Relaxed structures: Cd3ZnS3Te

In Cd3ZnS3Te, one Te atom in 4 was replaced by Cl or Se. All runs used one cell of 32 atoms, in which the atoms and the lattice relaxed.

Cd3ZnS3Te (R3m), relaxed in r2SCAN (VASP):
{"group": "R3m", "cell": {"a": 8.345, "c": 10.368}, "sites": [["Cd", "9b", 0.0169, 0.5085, 0.9928], ["S", "9b", 0.0178, 0.5089, 0.7467], ["Te", "3a", 0, 0, 0.7645], ["Zn", "3a", 0, 0, 0.0171]]}

Cl substituting for Te in Cd3ZnS3Te (R3m), 1 in 4, relaxed in r2SCAN (VASP):
{"group": "R3m", "cell": {"a": 16.659, "c": 10.362}, "sites": [["Cd", "9b", 0.0882, 0.1764, 0.6595], ["Cd", "9b", 0.1563, 0.0782, 0.3213], ["Cd", "18c", 0.0863, 0.4093, 0.662], ["Cl", "3a", 0, 0, 0.7628], ["S", "9b", 0.087, 0.174, 0.4146], ["S", "9b", 0.1566, 0.0783, 0.0737], ["S", "18c", 0.0917, 0.4154, 0.4154], ["Te", "9b", 0.1672, 0.3344, 0.097], ["Zn", "3a", 0, 0, 0.0199], ["Zn", "9b", 0.0006, 0.5003, 0.0179]]}

Cl substituting for Te in Cd3ZnS3Te (R3m), 1 in 4, relaxed in PBEsol (VASP):
{"group": "R3m", "cell": {"a": 16.522, "c": 10.274}, "sites": [["Cd", "9b", 0.0881, 0.1761, 0.6599], ["Cd", "9b", 0.1564, 0.0782, 0.3213], ["Cd", "18c", 0.0862, 0.4092, 0.6619], ["Cl", "3a", 0, 0, 0.7641], ["S", "9b", 0.0867, 0.1734, 0.4147], ["S", "9b", 0.1572, 0.0786, 0.074], ["S", "18c", 0.0915, 0.4153, 0.4154], ["Te", "9b", 0.1672, 0.3343, 0.0968], ["Zn", "3a", 0, 0, 0.0189], ["Zn", "9b", 0.0011, 0.5006, 0.0177]]}

Se substituting for Te in Cd3ZnS3Te (R3m), 1 in 4, relaxed in r2SCAN (VASP):
{"group": "R3m", "cell": {"a": 16.625, "c": 10.306}, "sites": [["Cd", "9b", 0.0836, 0.1672, 0.6643], ["Cd", "9b", 0.1574, 0.0787, 0.3236], ["Cd", "18c", 0.0872, 0.4109, 0.6603], ["S", "9b", 0.0872, 0.1743, 0.4161], ["S", "9b", 0.1565, 0.0783, 0.0763], ["S", "18c", 0.0898, 0.4143, 0.4134], ["Se", "3a", 0, 0, 0.7651], ["Te", "9b", 0.1668, 0.3336, 0.0975], ["Zn", "3a", 0, 0, 0.0044], ["Zn", "9b", 0.0006, 0.5003, 0.0184]]}

Se substituting for Te in Cd3ZnS3Te (R3m), 1 in 4, relaxed in PBEsol (VASP):
{"group": "R3m", "cell": {"a": 16.491, "c": 10.223}, "sites": [["Cd", "9b", 0.0838, 0.1675, 0.6643], ["Cd", "9b", 0.1573, 0.0786, 0.3236], ["Cd", "18c", 0.0872, 0.4109, 0.6604], ["S", "9b", 0.087, 0.174, 0.4162], ["S", "9b", 0.1568, 0.0784, 0.0764], ["S", "18c", 0.0896, 0.4143, 0.4135], ["Se", "3a", 0, 0, 0.7645], ["Te", "9b", 0.1668, 0.3337, 0.0974], ["Zn", "3a", 0, 0, 0.0038], ["Zn", "9b", 0.0009, 0.5005, 0.0181]]}
